Relaxed structures: GeSiO4

In GeSiO4, every Ge atom was replaced by C, Ti, Sn or Hf. Each began in the structure of GeSiO4, and the atoms and the lattice relaxed within its symmetry.

GeSiO4 (Imm2), unstable to distortion according to a learned potential, relaxed in TPSS (VASP):
{"group": "Imm2", "cell": {"a": 5.477, "b": 8.982, "c": 9.448}, "sites": [["Ge", "4d", 0, 0.1932, 0.166], ["O", "2a", 0, 0, 0.2013], ["O", "2a", 0, 0, 0.8505], ["O", "4d", 0, 0.2536, 0.9881], ["O", "8e", 0.2408, 0.2283, 0.7448], ["Si", "4d", 0, 0.1787, 0.8305]]}

CSiO4 (Imm2), unstable to distortion according to a learned potential, relaxed in PBEsol (GPAW):
{"group": "Imm2", "cell": {"a": 4.836, "b": 7.57, "c": 8.131}, "sites": [["C", "4d", 0, 0.1688, 0.1678], ["O", "2a", 0, 0, 0.0967], ["O", "2a", 0, 0, 0.7853], ["O", "4d", 0, 0.2758, 0.0305], ["O", "8e", 0.2287, 0.1907, 0.2632], ["Si", "4d", 0, 0.2097, 0.8343]]}

CSiO4 (Imm2), unstable to distortion according to a learned potential, relaxed in TPSS (VASP):
{"group": "Imm2", "cell": {"a": 4.839, "b": 7.626, "c": 8.192}, "sites": [["C", "4d", 0, 0.3299, 0.168], ["O", "2b", 0, 0.5, 0.0994], ["O", "2b", 0, 0.5, 0.7898], ["O", "4d", 0, 0.2264, 0.0282], ["O", "8e", 0.2299, 0.3049, 0.2624], ["Si", "4d", 0, 0.2918, 0.8343]]}

TiSiO4 (Imm2), relaxed in PBEsol (GPAW):
{"group": "Imm2", "cell": {"a": 5.627, "b": 9.647, "c": 9.362}, "sites": [["O", "2a", 0, 0, 0.2388], ["O", "2a", 0, 0, 0.7745], ["O", "4d", 0, 0.1823, 0.9911], ["O", "8e", 0.2369, 0.2369, 0.7507], ["Si", "4d", 0, 0.1637, 0.8174], ["Ti", "4d", 0, 0.1794, 0.1834]]}

TiSiO4 (Imm2), relaxed in TPSS (VASP):
{"group": "Imm2", "cell": {"a": 5.651, "b": 9.656, "c": 9.462}, "sites": [["O", "2a", 0, 0, 0.2328], ["O", "2a", 0, 0, 0.7842], ["O", "4d", 0, 0.1893, 0.9895], ["O", "8e", 0.2352, 0.2346, 0.7506], ["Si", "4d", 0, 0.1644, 0.8191], ["Ti", "4d", 0, 0.1823, 0.1816]]}

SnSiO4 (Imm2), unstable to distortion according to a learned potential, relaxed in r2SCAN (VASP):
{"group": "Imm2", "cell": {"a": 5.719, "b": 9.114, "c": 9.747}, "sites": [["O", "2a", 0, 0, 0.2111], ["O", "2a", 0, 0, 0.8793], ["O", "4d", 0, 0.2654, 0.9736], ["O", "8e", 0.2299, 0.2033, 0.7427], ["Si", "4d", 0, 0.171, 0.8321], ["Sn", "4d", 0, 0.2056, 0.1638]]}

SnSiO4 (Imm2), unstable to distortion according to a learned potential, relaxed in PBEsol (GPAW):
{"group": "Imm2", "cell": {"a": 5.729, "b": 9.015, "c": 9.712}, "sites": [["O", "2a", 0, 0, 0.2171], ["O", "2a", 0, 0, 0.8888], ["O", "4d", 0, 0.2739, 0.9728], ["O", "8e", 0.2316, 0.1996, 0.7401], ["Si", "4d", 0, 0.1724, 0.8324], ["Sn", "4d", 0, 0.2058, 0.1617]]}

SnSiO4 (Imm2), unstable to distortion according to a learned potential, relaxed in TPSS (VASP):
{"group": "Imm2", "cell": {"a": 5.744, "b": 9.221, "c": 9.791}, "sites": [["O", "2a", 0, 0, 0.2156], ["O", "2a", 0, 0, 0.8767], ["O", "4d", 0, 0.2634, 0.974], ["O", "8e", 0.2304, 0.204, 0.7421], ["Si", "4d", 0, 0.1707, 0.8313], ["Sn", "4d", 0, 0.2037, 0.1644]]}

HfSiO4 (Imm2), relaxed in r2SCAN (VASP):
{"group": "Imm2", "cell": {"a": 5.824, "b": 9.922, "c": 9.706}, "sites": [["Hf", "4d", 0, 0.1872, 0.1822], ["O", "2a", 0, 0, 0.2364], ["O", "2a", 0, 0, 0.7892], ["O", "4d", 0, 0.1873, 0.9837], ["O", "8e", 0.2271, 0.2262, 0.7512], ["Si", "4d", 0, 0.16, 0.819]]}

HfSiO4 (Imm2), relaxed in PBEsol (GPAW):
{"group": "Imm2", "cell": {"a": 5.868, "b": 9.996, "c": 9.765}, "sites": [["Hf", "4d", 0, 0.3136, 0.1826], ["O", "2b", 0, 0.5, 0.2385], ["O", "2b", 0, 0.5, 0.7857], ["O", "4d", 0, 0.314, 0.9841], ["O", "8e", 0.2275, 0.2731, 0.7512], ["Si", "4d", 0, 0.34, 0.8188]]}

HfSiO4 (Imm2), relaxed in TPSS (VASP):
{"group": "Imm2", "cell": {"a": 5.861, "b": 9.961, "c": 9.808}, "sites": [["Hf", "4d", 0, 0.1884, 0.1811], ["O", "2a", 0, 0, 0.2322], ["O", "2a", 0, 0, 0.7932], ["O", "4d", 0, 0.1913, 0.9835], ["O", "8e", 0.2271, 0.2259, 0.7513], ["Si", "4d", 0, 0.1609, 0.8201]]}

HfSiO4 (Imm2), held on the lattice of GeSiO4, relaxed in r2SCAN (VASP):
{"group": "Imm2", "cell": {"a": 5.414, "b": 8.881, "c": 9.362}, "sites": [["Hf", "4d", 0, 0.2099, 0.159], ["O", "2a", 0, 0, 0.2177], ["O", "2a", 0, 0, 0.9166], ["O", "4d", 0, 0.2837, 0.9635], ["O", "8e", 0.236, 0.1784, 0.7371], ["Si", "4d", 0, 0.1645, 0.8361]]}

HfSiO4 (Imm2), held on the lattice of GeSiO4, relaxed in PBEsol (GPAW):
{"group": "Imm2", "cell": {"a": 5.463, "b": 8.854, "c": 9.422}, "sites": [["Hf", "4d", 0, 0.2107, 0.1577], ["O", "2a", 0, 0, 0.2191], ["O", "2a", 0, 0, 0.921], ["O", "4d", 0, 0.2882, 0.9628], ["O", "8e", 0.2362, 0.1766, 0.7364], ["Si", "4d", 0, 0.1655, 0.8366]]}

HfSiO4 (Imm2), held on the lattice of GeSiO4, relaxed in TPSS (VASP):
{"group": "Imm2", "cell": {"a": 5.478, "b": 8.987, "c": 9.447}, "sites": [["Hf", "4d", 0, 0.2907, 0.16], ["O", "2b", 0, 0.5, 0.2149], ["O", "2b", 0, 0.5, 0.9128], ["O", "4d", 0, 0.2188, 0.965], ["O", "8e", 0.2351, 0.3185, 0.7376], ["Si", "4d", 0, 0.3352, 0.8359]]}
